Relaxed structures: Zr3PdNiCuAl3

Biaxial strain was applied to Zr3PdNiCuAl3 in the (11-20) plane. Positive strain is tensile. The atoms and the rest of the lattice relaxed, so that the only stress is the imposed one.

Zr3PdNiCuAl3 (P-6), relaxed in PBEsol:
{"group": "P-6", "cell": {"a": 6.636, "c": 3.862}, "sites": [["Al", "3k", 0.243, 0.0029, 0.5], ["Cu", "1f", "2/3", "1/3", 0.5], ["Ni", "1a", 0, 0, 0], ["Pd", "1d", "1/3", "2/3", 0.5], ["Zr", "3j", 0.4098, 0.404, 0]]}

Zr3PdNiCuAl3 (P-6), relaxed in r2SCAN+rVV10:
{"group": "P-6", "cell": {"a": 6.637, "c": 3.903}, "sites": [["Al", "3k", 0.2413, 0.0027, 0.5], ["Cu", "1f", "2/3", "1/3", 0.5], ["Ni", "1a", 0, 0, 0], ["Pd", "1d", "1/3", "2/3", 0.5], ["Zr", "3j", 0.4105, 0.404, 0]]}

Zr3PdNiCuAl3 (P-6), relaxed in HSE06:
{"group": "P-6", "cell": {"a": 6.659, "c": 3.905}, "sites": [["Al", "3k", 0.2414, 0.0016, 0.5], ["Cu", "1f", "2/3", "1/3", 0.5], ["Ni", "1a", 0, 0, 0], ["Pd", "1d", "1/3", "2/3", 0.5], ["Zr", "3j", 0.4092, 0.4035, 0]]}

Zr3PdNiCuAl3 (P-6), -0.75% biaxial strain in the (11-20) plane, relaxed in r2SCAN:
{"group": "Pm", "cell": {"a": 6.628, "b": 3.884, "c": 6.628, "beta": 119.26}, "sites": [["Al", "1b", 0.2405, 0.5, 0.2382], ["Al", "1b", 0.7614, 0.5, 0.0027], ["Al", "1b", 0.9973, 0.5, 0.7585], ["Cu", "1b", 0.6665, 0.5, 0.3335], ["Ni", "1a", 0.9993, 0, 0.999], ["Pd", "1b", 0.3344, 0.5, 0.6671], ["Zr", "1a", 0.4107, 0, 0.0068], ["Zr", "1a", 0.5965, 0, 0.5902], ["Zr", "1a", 0.9934, 0, 0.4038]]}

Zr3PdNiCuAl3 (P-6), -0.75% biaxial strain in the (11-20) plane, relaxed in PBEsol:
{"group": "Pm", "cell": {"a": 6.611, "b": 3.833, "c": 6.611, "beta": 119.26}, "sites": [["Al", "1b", 0.2425, 0.5, 0.2398], ["Al", "1b", 0.7599, 0.5, 0.003], ["Al", "1b", 0.9969, 0.5, 0.7567], ["Cu", "1b", 0.6666, 0.5, 0.3335], ["Ni", "1a", 0.9993, 0, 0.9991], ["Pd", "1b", 0.3344, 0.5, 0.6672], ["Zr", "1a", 0.4099, 0, 0.0059], ["Zr", "1a", 0.5964, 0, 0.5909], ["Zr", "1a", 0.9941, 0, 0.404]]}

Zr3PdNiCuAl3 (P-6), -0.75% biaxial strain in the (11-20) plane, relaxed in r2SCAN+rVV10:
{"group": "Pm", "cell": {"a": 6.612, "b": 3.873, "c": 6.613, "beta": 119.27}, "sites": [["Al", "1b", 0.2406, 0.5, 0.2382], ["Al", "1b", 0.7614, 0.5, 0.0028], ["Al", "1b", 0.9972, 0.5, 0.7584], ["Cu", "1b", 0.6665, 0.5, 0.3336], ["Ni", "1a", 0.9992, 0, 0.999], ["Pd", "1b", 0.3344, 0.5, 0.6671], ["Zr", "1a", 0.4109, 0, 0.0067], ["Zr", "1a", 0.5961, 0, 0.59], ["Zr", "1a", 0.9935, 0, 0.4042]]}

Zr3PdNiCuAl3 (P-6), -0.75% biaxial strain in the (11-20) plane, relaxed in HSE06:
{"group": "Pm", "cell": {"a": 6.633, "b": 3.877, "c": 6.633, "beta": 119.26}, "sites": [["Al", "1b", 0.2408, 0.5, 0.2394], ["Al", "1b", 0.7604, 0.5, 0.0017], ["Al", "1b", 0.998, 0.5, 0.7583], ["Cu", "1b", 0.6666, 0.5, 0.3334], ["Ni", "1a", 0.9993, 0, 0.9991], ["Pd", "1b", 0.3345, 0.5, 0.6673], ["Zr", "1a", 0.4095, 0, 0.0058], ["Zr", "1a", 0.5964, 0, 0.5912], ["Zr", "1a", 0.9944, 0, 0.4038]]}

Zr3PdNiCuAl3 (P-6), +0.75% biaxial strain in the (11-20) plane, relaxed in r2SCAN:
{"group": "Pm", "cell": {"a": 6.606, "b": 3.942, "c": 6.679, "beta": 119.63}, "sites": [["Al", "1b", 0.0023, 0.5, 0.2411], ["Al", "1b", 0.2392, 0.5, 0.9973], ["Al", "1b", 0.7592, 0.5, 0.7614], ["Cu", "1b", 0.333, 0.5, 0.6663], ["Ni", "1a", 0.0011, 0, 0.0003], ["Pd", "1b", 0.6661, 0.5, 0.334], ["Zr", "1a", 0.0063, 0, 0.5969], ["Zr", "1a", 0.4031, 0, 0.4097], ["Zr", "1a", 0.5896, 0, 0.993]]}

Zr3PdNiCuAl3 (P-6), +0.75% biaxial strain in the (11-20) plane, relaxed in PBEsol:
{"group": "Pm", "cell": {"a": 6.588, "b": 3.891, "c": 6.661, "beta": 119.63}, "sites": [["Al", "1b", 0.0028, 0.5, 0.2429], ["Al", "1b", 0.2404, 0.5, 0.9969], ["Al", "1b", 0.7574, 0.5, 0.76], ["Cu", "1b", 0.3331, 0.5, 0.6664], ["Ni", "1a", 0.001, 0, 0.0002], ["Pd", "1b", 0.6661, 0.5, 0.3339], ["Zr", "1a", 0.0057, 0, 0.5963], ["Zr", "1a", 0.4038, 0, 0.4095], ["Zr", "1a", 0.5898, 0, 0.9939]]}

Zr3PdNiCuAl3 (P-6), +0.75% biaxial strain in the (11-20) plane, relaxed in r2SCAN+rVV10:
{"group": "Pm", "cell": {"a": 6.59, "b": 3.932, "c": 6.663, "beta": 119.63}, "sites": [["Al", "1b", 0.0024, 0.5, 0.2412], ["Al", "1b", 0.2391, 0.5, 0.9972], ["Al", "1b", 0.759, 0.5, 0.7615], ["Cu", "1b", 0.333, 0.5, 0.6663], ["Ni", "1a", 0.0011, 0, 0.0003], ["Pd", "1b", 0.6661, 0.5, 0.334], ["Zr", "1a", 0.0062, 0, 0.5964], ["Zr", "1a", 0.4036, 0, 0.4101], ["Zr", "1a", 0.5893, 0, 0.9931]]}

Zr3PdNiCuAl3 (P-6), +0.75% biaxial strain in the (11-20) plane, relaxed in HSE06:
{"group": "Pm", "cell": {"a": 6.609, "b": 3.935, "c": 6.683, "beta": 119.63}, "sites": [["Al", "1b", 0.0014, 0.5, 0.2415], ["Al", "1b", 0.2403, 0.5, 0.9984], ["Al", "1b", 0.759, 0.5, 0.7602], ["Cu", "1b", 0.3331, 0.5, 0.6665], ["Ni", "1a", 0.001, 0, 0.0002], ["Pd", "1b", 0.666, 0.5, 0.3339], ["Zr", "1a", 0.0054, 0, 0.597], ["Zr", "1a", 0.4029, 0, 0.4087], ["Zr", "1a", 0.5908, 0, 0.9937]]}

Zr3PdNiCuAl3 (P-6), +1.5% biaxial strain in the (11-20) plane, relaxed in r2SCAN:
{"group": "Pm", "cell": {"a": 6.559, "b": 3.972, "c": 6.704, "beta": 119.27}, "sites": [["Al", "1b", 0.002, 0.5, 0.241], ["Al", "1b", 0.2398, 0.5, 0.9972], ["Al", "1b", 0.7595, 0.5, 0.7616], ["Cu", "1b", 0.3326, 0.5, 0.6658], ["Ni", "1a", 0.0024, 0, 0.0006], ["Pd", "1b", 0.6655, 0.5, 0.3348], ["Zr", "1a", 0.006, 0, 0.5976], ["Zr", "1a", 0.4025, 0, 0.4089], ["Zr", "1a", 0.5896, 0, 0.9925]]}

Zr3PdNiCuAl3 (P-6), +1.5% biaxial strain in the (11-20) plane, relaxed in PBEsol:
{"group": "Pm", "cell": {"a": 6.54, "b": 3.92, "c": 6.686, "beta": 119.26}, "sites": [["Al", "1b", 0.0026, 0.5, 0.2429], ["Al", "1b", 0.2409, 0.5, 0.9967], ["Al", "1b", 0.7577, 0.5, 0.7602], ["Cu", "1b", 0.3327, 0.5, 0.6661], ["Ni", "1a", 0.0022, 0, 0.0005], ["Pd", "1b", 0.6654, 0.5, 0.3346], ["Zr", "1a", 0.0055, 0, 0.5968], ["Zr", "1a", 0.4033, 0, 0.4089], ["Zr", "1a", 0.5896, 0, 0.9934]]}

Zr3PdNiCuAl3 (P-6), +1.5% biaxial strain in the (11-20) plane, relaxed in r2SCAN+rVV10:
{"group": "Pm", "cell": {"a": 6.543, "b": 3.961, "c": 6.688, "beta": 119.26}, "sites": [["Al", "1b", 0.0022, 0.5, 0.2411], ["Al", "1b", 0.2398, 0.5, 0.997], ["Al", "1b", 0.7593, 0.5, 0.7616], ["Cu", "1b", 0.3326, 0.5, 0.6658], ["Ni", "1a", 0.0025, 0, 0.0006], ["Pd", "1b", 0.6655, 0.5, 0.3348], ["Zr", "1a", 0.0059, 0, 0.597], ["Zr", "1a", 0.403, 0, 0.4093], ["Zr", "1a", 0.5893, 0, 0.9927]]}

Zr3PdNiCuAl3 (P-6), +1.5% biaxial strain in the (11-20) plane, relaxed in HSE06:
{"group": "Pm", "cell": {"a": 6.56, "b": 3.965, "c": 6.708, "beta": 119.25}, "sites": [["Al", "1b", 0.0012, 0.5, 0.2415], ["Al", "1b", 0.2409, 0.5, 0.9984], ["Al", "1b", 0.7595, 0.5, 0.7603], ["Cu", "1b", 0.3328, 0.5, 0.6661], ["Ni", "1a", 0.0022, 0, 0.0004], ["Pd", "1b", 0.6653, 0.5, 0.3347], ["Zr", "1a", 0.0051, 0, 0.5977], ["Zr", "1a", 0.402, 0, 0.4078], ["Zr", "1a", 0.591, 0, 0.9931]]}

Zr3PdNiCuAl3 (P-6), +1.5% biaxial strain in the (11-20) plane, other dimensions held, relaxed in r2SCAN:
{"group": "Pm", "cell": {"a": 6.654, "b": 3.972, "c": 6.728, "beta": 119.63}, "sites": [["Al", "1b", 0.0019, 0.5, 0.7611], ["Al", "1b", 0.2392, 0.5, 0.241], ["Al", "1b", 0.7583, 0.5, 0.9978], ["Cu", "1b", 0.3332, 0.5, 0.6663], ["Ni", "1a", 0.9992, 0, 0.0003], ["Pd", "1b", 0.6679, 0.5, 0.3341], ["Zr", "1a", 0.0064, 0, 0.4089], ["Zr", "1a", 0.4026, 0, 0.993], ["Zr", "1a", 0.5913, 0, 0.5976]]}

Zr3PdNiCuAl3 (P-6), +1.5% biaxial strain in the (11-20) plane, other dimensions held, relaxed in PBEsol:
{"group": "Pm", "cell": {"a": 6.636, "b": 3.92, "c": 6.711, "beta": 119.63}, "sites": [["Al", "1b", 0.0023, 0.5, 0.7596], ["Al", "1b", 0.2406, 0.5, 0.243], ["Al", "1b", 0.7565, 0.5, 0.9973], ["Cu", "1b", 0.3333, 0.5, 0.6664], ["Ni", "1a", 0.9992, 0, 0.0002], ["Pd", "1b", 0.6679, 0.5, 0.334], ["Zr", "1a", 0.0054, 0, 0.4086], ["Zr", "1a", 0.4034, 0, 0.994], ["Zr", "1a", 0.5913, 0, 0.5969]]}

Zr3PdNiCuAl3 (P-6), +1.5% biaxial strain in the (11-20) plane, other dimensions held, relaxed in r2SCAN+rVV10:
{"group": "Pm", "cell": {"a": 6.638, "b": 3.961, "c": 6.713, "beta": 119.63}, "sites": [["Al", "1b", 0.0021, 0.5, 0.7611], ["Al", "1b", 0.2391, 0.5, 0.2412], ["Al", "1b", 0.7581, 0.5, 0.9976], ["Cu", "1b", 0.3332, 0.5, 0.6663], ["Ni", "1a", 0.9992, 0, 0.0003], ["Pd", "1b", 0.6679, 0.5, 0.3341], ["Zr", "1a", 0.0063, 0, 0.4093], ["Zr", "1a", 0.4032, 0, 0.9932], ["Zr", "1a", 0.5909, 0, 0.597]]}

Zr3PdNiCuAl3 (P-6), +1.5% biaxial strain in the (11-20) plane, other dimensions held, relaxed in HSE06:
{"group": "Pm", "cell": {"a": 6.658, "b": 3.965, "c": 6.733, "beta": 119.63}, "sites": [["Al", "1b", 0.0007, 0.5, 0.7598], ["Al", "1b", 0.2405, 0.5, 0.2414], ["Al", "1b", 0.7581, 0.5, 0.9988], ["Cu", "1b", 0.3333, 0.5, 0.6665], ["Ni", "1a", 0.9992, 0, 0.0002], ["Pd", "1b", 0.668, 0.5, 0.334], ["Zr", "1a", 0.0055, 0, 0.4078], ["Zr", "1a", 0.4022, 0, 0.9939], ["Zr", "1a", 0.5924, 0, 0.5977]]}
